Relaxed structures: Na4SnO3

One point defect at a time was put into Na4SnO3: O vacancy (site 2 of 3); Na vacancy (site 4 of 4); Sn vacancy. The perfect cell has 32 atoms. Its lattice was held, and the atoms relaxed.

Na4SnO3 (P1), relaxed in PBEsol (VASP):
32
Lattice="-3.7968 0 -5.5228 -2.9034 8.3135 -0.0012 7.8169 0 -5.518" pbc="T T T"
Na 3.544 0.723 -9.828
Na 3.471 4.217 -9.671
Sn 0.554 5.928 -9.666
O 1.55 7.267 -8.494
O -1.058 5.632 -8.445
O 1.577 1.103 -8.217
Na -2.942 5.952 -7.21
Na 2.865 5.952 -7.208
Na -0.365 7.591 -7.069
Na -0.333 0.569 -6.886
Na 5.474 0.569 -6.883
Sn 2.451 2.385 -6.905
Na -0.437 4.095 -6.914
Na 5.37 4.095 -6.911
O -2.359 1.047 -5.736
O 3.448 1.047 -5.734
O 0.839 2.681 -5.683
O 6.646 2.681 -5.681
O -2.33 7.211 -5.458
O 3.477 7.211 -5.455
Na -1.045 2.361 -4.449
Na 4.762 2.361 -4.447
Na 1.534 0.723 -4.308
Na 1.461 4.217 -4.151
Sn -1.456 5.928 -4.146
Na -4.241 7.745 -4.128
Na 1.566 7.745 -4.126
O -0.46 7.267 -2.974
O -3.068 5.632 -2.924
O -0.433 1.103 -2.696
Na -2.375 7.591 -1.548
Sn 0.441 2.385 -1.385

Na4SnO3 (started in P1), relaxed in LDA (SIESTA):
{"group": "Cc", "cell": {"a": 5.727, "b": 16.287, "c": 5.794, "beta": 109.65}, "sites": [["Na", "4a", 0.0073, 0.0437, 0.7811], ["Na", "4a", 0.0103, 0.2533, 0.7502], ["Na", "4a", 0.4611, 0.1416, 0.8049], ["Na", "4a", 0.4869, 0.0351, 0.2475], ["O", "4a", 0.2154, 0.1614, 0.0282], ["O", "4a", 0.243, 0.0656, 0.4928], ["O", "4a", 0.2628, 0.4387, 0.5357], ["Sn", "4a", 0.0072, 0.1447, 0.2522]]}

A neutral O vacancy (site 2 of 3) in Na4SnO3 (P1), 32-atom cell, relaxed in PBEsol (VASP):
31
Lattice="-3.7968 0 -5.5228 -2.9034 8.3135 -0.0012 7.8169 0 -5.518" pbc="T T T"
Na 3.541 0.744 -9.818
Sn 0.571 5.941 -9.673
O -1.047 5.667 -8.464
O 1.567 7.287 -8.492
O 1.58 1.113 -8.209
Na 2.857 5.926 -7.211
Na -2.927 5.96 -7.183
Na -0.357 7.607 -7.071
Na 5.388 4.063 -6.956
Na -0.332 0.598 -6.888
Sn 2.441 2.413 -6.908
Na -0.492 4.122 -6.878
Na 5.416 0.576 -6.807
O -2.381 1.002 -5.753
O 3.449 1.076 -5.734
O 6.591 2.612 -5.666
O 0.832 2.677 -5.669
O 3.5 7.224 -5.477
O -2.297 7.245 -5.431
Na -1.101 2.389 -4.507
Na 1.634 0.738 -4.361
Na 4.744 2.395 -4.418
Na -4.233 4.177 -4.248
Na -4.3 7.588 -4.248
Na 1.435 4.195 -4.091
Sn -1.424 5.959 -4.111
Na 1.596 7.731 -4.088
O -3.074 5.67 -2.933
O -0.471 7.333 -2.93
Na -2.345 7.519 -1.476
Sn 0.387 2.364 -1.423

A neutral O vacancy (site 2 of 3) in Na4SnO3 (P1), 32-atom cell, relaxed in LDA (SIESTA):
31
Lattice="-3.7603 0 -5.4693 -2.8634 8.1437 -0.0095 7.6933 0 -5.4313" pbc="T T T"
Na 3.454 0.73 -9.705
Sn 0.564 5.802 -9.561
O -1.071 5.543 -8.355
O 1.537 7.176 -8.373
O 1.545 1.081 -8.133
Na -2.918 5.849 -7.103
Na 2.781 5.812 -7.118
Na -0.375 7.45 -6.994
Na -0.332 0.603 -6.805
Sn 2.41 2.385 -6.826
Na -0.529 4.03 -6.783
Na 5.274 3.994 -6.849
Na 5.335 0.58 -6.705
O -2.35 0.957 -5.67
O 3.397 1.027 -5.64
O 0.782 2.622 -5.587
O 6.447 2.552 -5.593
O -2.269 7.115 -5.397
O 3.445 7.082 -5.426
Na -1.106 2.324 -4.433
Na 1.599 0.726 -4.306
Na 4.647 2.342 -4.346
Na -4.199 4.082 -4.222
Na -4.237 7.427 -4.214
Sn -1.393 5.812 -4.08
Na 1.392 4.109 -4.032
Na 1.57 7.564 -4.043
O -3.068 5.549 -2.91
O -0.462 7.206 -2.884
Na -2.317 7.364 -1.47
Sn 0.395 2.325 -1.432

A neutral Na vacancy (site 4 of 4) in Na4SnO3 (P1), 32-atom cell, spin-polarized, relaxed in PBEsol (VASP):
31
Lattice="-3.7968 0 -5.5228 -2.9034 8.3135 -0.0012 7.8169 0 -5.518" pbc="T T T"
Na 3.531 0.761 -9.85
Sn 0.48 5.936 -9.673
O 1.533 7.249 -8.544
O -1.084 5.621 -8.408
O 1.641 1.146 -8.201
Na 2.883 5.876 -7.322
Na -2.975 5.932 -7.152
Na -0.361 7.59 -7.041
Na -0.315 0.58 -6.876
Na 5.479 0.568 -6.902
Na -0.477 4.08 -6.898
Na 5.375 4.101 -6.931
Sn 2.442 2.398 -6.827
O 6.508 2.483 -5.877
O -2.36 1.049 -5.759
O 3.452 1.072 -5.682
O 0.791 2.681 -5.667
O -2.268 7.216 -5.462
O 3.421 7.186 -5.482
Na -1.113 2.357 -4.43
Na 4.859 2.459 -4.425
Na 1.529 0.735 -4.27
Na 1.426 4.24 -4.152
Sn -1.456 5.961 -4.089
Na -4.201 7.657 -4.12
Na 1.564 7.813 -4.133
O -0.375 7.293 -2.983
O -0.345 1.049 -2.784
O -2.962 5.767 -2.794
Na -2.347 7.595 -1.52
Sn 0.384 2.347 -1.405

A neutral Na vacancy (site 4 of 4) in Na4SnO3 (P1), 32-atom cell, spin-polarized, relaxed in LDA (SIESTA):
31
Lattice="-3.7603 0 -5.4693 -2.8634 8.1437 -0.0095 7.6933 0 -5.4313" pbc="T T T"
Na 3.446 0.74 -9.729
Sn 0.475 5.786 -9.561
O 1.502 7.127 -8.422
O -1.12 5.513 -8.307
O 1.594 1.105 -8.122
Na 2.808 5.761 -7.223
Na -2.971 5.823 -7.073
Na -0.379 7.438 -6.97
Na -0.318 0.585 -6.798
Na 5.389 0.556 -6.819
Sn 2.404 2.376 -6.76
Na -0.5 4.013 -6.805
Na 5.259 4.015 -6.815
O 6.38 2.434 -5.778
O -2.33 0.999 -5.677
O 3.403 1.033 -5.603
O 0.742 2.63 -5.588
O 3.38 7.042 -5.433
O -2.246 7.087 -5.429
Na -1.121 2.306 -4.371
Na 4.754 2.394 -4.351
Na 1.499 0.726 -4.231
Na 1.386 4.15 -4.089
Sn -1.432 5.821 -4.057
Na -4.151 7.5 -4.095
Na 1.552 7.627 -4.077
O -0.373 7.172 -2.936
O -0.343 1.019 -2.767
O -2.947 5.634 -2.763
Na -2.323 7.437 -1.515
Sn 0.395 2.319 -1.383
